Relaxed structures: AcZnAsO

Films of AcZnAsO with (101) faces were cut to different thicknesses. Each has the bulk's composition, and bare surfaces. Indices refer to the conventional cell of the ordered crystal (P4/nmm). The in-plane lattice was held at the bulk's, and all atoms relaxed.

The (101) surface of AcZnAsO (P4/nmm), 3.8 Å film, relaxed in HSE06 (VASP):
8
Lattice="10.2295 0 0 0 4.1828 0 0 0 15.9531" pbc="T T F"
As 9.513 2.091 6.885
Ac 1.764 0 6.977
O 2.951 2.091 6.963
Zn 8.303 0 7.178
Zn 7.812 2.091 8.775
O 2.935 0 8.99
Ac 4.121 2.091 8.976
As 6.602 0 9.068

The (101) surface of AcZnAsO (P4/nmm), 3.8 Å film, relaxed in PBEsol (VASP):
8
Lattice="10.0576 0 0 0 4.1451 0 0 0 15.9531" pbc="T T F"
As 9.369 2.073 6.846
Ac 1.753 0 6.938
O 2.945 2.073 6.966
Zn 8.191 0 7.241
Zn 7.653 2.073 8.712
O 2.842 0 8.987
Ac 4.034 2.073 9.015
As 6.476 0 9.108

The (101) surface of AcZnAsO (P4/nmm), 3.8 Å film, relaxed in r2SCAN (VASP):
8
Lattice="10.2267 0 0 0 4.1813 0 0 0 15.9531" pbc="T T F"
Ac 1.793 0 6.935
As 9.54 2.091 6.903
O 2.989 2.091 6.96
Zn 8.375 0 7.267
Zn 7.736 2.091 8.686
O 2.895 0 8.993
Ac 4.091 2.091 9.018
As 6.57 0 9.05

The (101) surface of AcZnAsO (P4/nmm), 7.6 Å film, relaxed in HSE06 (VASP):
16
Lattice="10.2295 0 0 0 4.1828 0 0 0 19.7298" pbc="T T F"
Ac 1.829 0 6.649
O 2.894 2.091 6.875
Zn 8.381 0 7.328
As 9.677 2.091 7.523
As 6.128 0 8.259
O 2.395 0 8.88
Zn 7.452 2.091 8.982
Ac 3.681 2.091 9.195
Ac 0.467 0 10.534
Zn 6.926 0 10.748
O 1.753 2.091 10.85
As 8.25 2.091 11.471
As 4.701 0 12.207
Zn 5.997 2.091 12.402
O 1.254 0 12.855
Ac 2.319 2.091 13.081

The (101) surface of AcZnAsO (P4/nmm), 7.6 Å film, relaxed in PBEsol (VASP):
16
Lattice="10.0576 0 0 0 4.1451 0 0 0 19.7298" pbc="T T F"
Ac 1.847 0 6.664
O 2.916 2.073 6.903
Zn 8.292 0 7.405
As 9.586 2.073 7.618
As 6.026 0 8.234
O 2.373 0 8.892
Zn 7.344 2.073 9.012
Ac 3.659 2.073 9.241
Ac 0.42 0 10.488
Zn 6.792 0 10.718
O 1.706 2.073 10.838
As 8.11 2.073 11.495
As 4.55 0 12.112
Zn 5.844 2.073 12.325
O 1.162 0 12.827
Ac 2.231 2.073 13.066

The (101) surface of AcZnAsO (P4/nmm), 7.6 Å film, relaxed in r2SCAN (VASP):
16
Lattice="10.2267 0 0 0 4.1813 0 0 0 19.7298" pbc="T T F"
Ac 1.844 0 6.636
O 2.921 2.091 6.872
Zn 8.4 0 7.373
As 9.687 2.091 7.546
As 6.143 0 8.256
O 2.399 0 8.877
Zn 7.465 2.091 8.987
Ac 3.699 2.091 9.208
Ac 0.448 0 10.522
Zn 6.909 0 10.743
O 1.748 2.091 10.853
As 8.231 2.091 11.474
As 4.687 0 12.184
Zn 5.973 2.091 12.356
O 1.226 0 12.858
Ac 2.303 2.091 13.094

The (101) surface of AcZnAsO (P4/nmm), 11.3 Å film, relaxed in HSE06 (VASP):
24
Lattice="10.2295 0 0 0 4.1828 0 0 0 23.5065" pbc="T T F"
Ac 1.892 0 6.587
O 2.927 2.091 6.852
Zn 8.359 0 7.288
As 9.661 2.091 7.442
As 6.135 0 8.314
O 2.378 0 8.827
Zn 7.453 2.091 8.989
Ac 3.622 2.091 9.254
Ac 0.387 0 10.346
Zn 6.755 0 10.824
O 1.617 2.091 10.765
As 8.156 2.091 11.5
As 4.484 0 12.006
O 0.794 0 12.741
Zn 5.885 2.091 12.682
Ac 2.024 2.091 13.16
Ac 9.018 0 14.252
Zn 5.187 0 14.518
O 0.033 2.091 14.68
As 6.505 2.091 15.193
As 2.979 0 16.065
Zn 4.281 2.091 16.218
O 9.713 0 16.654
Ac 0.519 2.091 16.92

The (101) surface of AcZnAsO (P4/nmm), 11.3 Å film, relaxed in PBEsol (VASP):
24
Lattice="10.0576 0 0 0 4.1451 0 0 0 23.5065" pbc="T T F"
Ac 1.912 0 6.623
O 2.959 2.073 6.902
Zn 8.272 0 7.373
As 9.57 2.073 7.523
As 6.043 0 8.328
O 2.37 0 8.858
Zn 7.363 2.073 9.031
Ac 3.616 2.073 9.308
Ac 0.371 0 10.341
Zn 6.648 0 10.828
O 1.603 2.073 10.774
As 8.042 2.073 11.524
As 4.386 0 11.982
O 0.767 0 12.732
Zn 5.78 2.073 12.678
Ac 1.999 2.073 13.165
Ac 8.812 0 14.198
Zn 5.064 0 14.476
O 0 2.073 14.649
As 6.385 2.073 15.179
As 2.858 0 15.984
Zn 4.156 2.073 16.134
O 9.469 0 16.604
Ac 0.458 2.073 16.883

The (101) surface of AcZnAsO (P4/nmm), 11.3 Å film, relaxed in r2SCAN (VASP):
24
Lattice="10.2267 0 0 0 4.1813 0 0 0 23.5065" pbc="T T F"
Ac 1.902 0 6.571
O 2.951 2.091 6.846
Zn 8.372 0 7.322
As 9.661 2.091 7.452
As 6.15 0 8.318
O 2.385 0 8.819
Zn 7.464 2.091 8.993
Ac 3.644 2.091 9.259
Ac 0.38 0 10.337
Zn 6.753 0 10.824
O 1.622 2.091 10.764
As 8.143 2.091 11.499
As 4.493 0 12.007
O 0.788 0 12.743
Zn 5.883 2.091 12.682
Ac 2.029 2.091 13.169
Ac 8.993 0 14.248
Zn 5.172 0 14.513
O 0.025 2.091 14.687
As 6.487 2.091 15.189
As 2.976 0 16.055
Zn 4.264 2.091 16.184
O 9.686 0 16.661
Ac 0.508 2.091 16.935
